Relaxed structures: Rb3CuO2

Shear strain was applied to Rb3CuO2 between [0001] and [11-20]. The strain is the decrease of the right angle between them, in hundredths of a radian. Indices refer to the conventional cell of the ordered crystal (R-3c). Only the atoms relaxed in the strained cells.

Rb3CuO2 (R-3c), +0.75% shear strain between [0001] and [11-20], relaxed in PBE (Quantum ESPRESSO):
{"group": "P-1", "cell": {"a": 6.889, "b": 6.911, "c": 6.933, "alpha": 72.89, "beta": 73.03, "gamma": 73.17}, "sites": [["Cu", "1a", 0, 0, 0], ["Cu", "1h", 0.5, 0.5, 0.5], ["O", "2i", 0.1199, 0.1208, 0.1217], ["O", "2i", 0.3801, 0.3792, 0.3783], ["Rb", "2i", 0.0131, 0.4866, 0.7501], ["Rb", "2i", 0.2499, 0.9859, 0.5144], ["Rb", "2i", 0.4866, 0.7498, 0.014]]}

Rb3CuO2 (R-3c), +1.5% shear strain between [0001] and [11-20], relaxed in PBE (Quantum ESPRESSO):
{"group": "P-1", "cell": {"a": 6.866, "b": 6.911, "c": 6.956, "alpha": 72.75, "beta": 73.03, "gamma": 73.3}, "sites": [["Cu", "1a", 0, 0, 0], ["Cu", "1h", 0.5, 0.5, 0.5], ["O", "2i", 0.1191, 0.1208, 0.1225], ["O", "2i", 0.381, 0.3792, 0.3775], ["Rb", "2i", 0.0123, 0.4871, 0.7502], ["Rb", "2i", 0.2498, 0.9855, 0.5152], ["Rb", "2i", 0.4869, 0.7496, 0.0143]]}

Rb3CuO2 (R-3c), +2.25% shear strain between [0001] and [11-20], relaxed in PBE (Quantum ESPRESSO):
{"group": "P-1", "cell": {"a": 6.844, "b": 6.911, "c": 6.978, "alpha": 72.62, "beta": 73.03, "gamma": 73.44}, "sites": [["Cu", "1a", 0, 0, 0], ["Cu", "1h", 0.5, 0.5, 0.5], ["O", "2i", 0.1179, 0.1209, 0.1234], ["O", "2i", 0.3822, 0.3792, 0.3763], ["Rb", "2i", 0.0117, 0.4875, 0.7503], ["Rb", "2i", 0.2498, 0.9851, 0.5158], ["Rb", "2i", 0.4872, 0.7495, 0.0146]]}
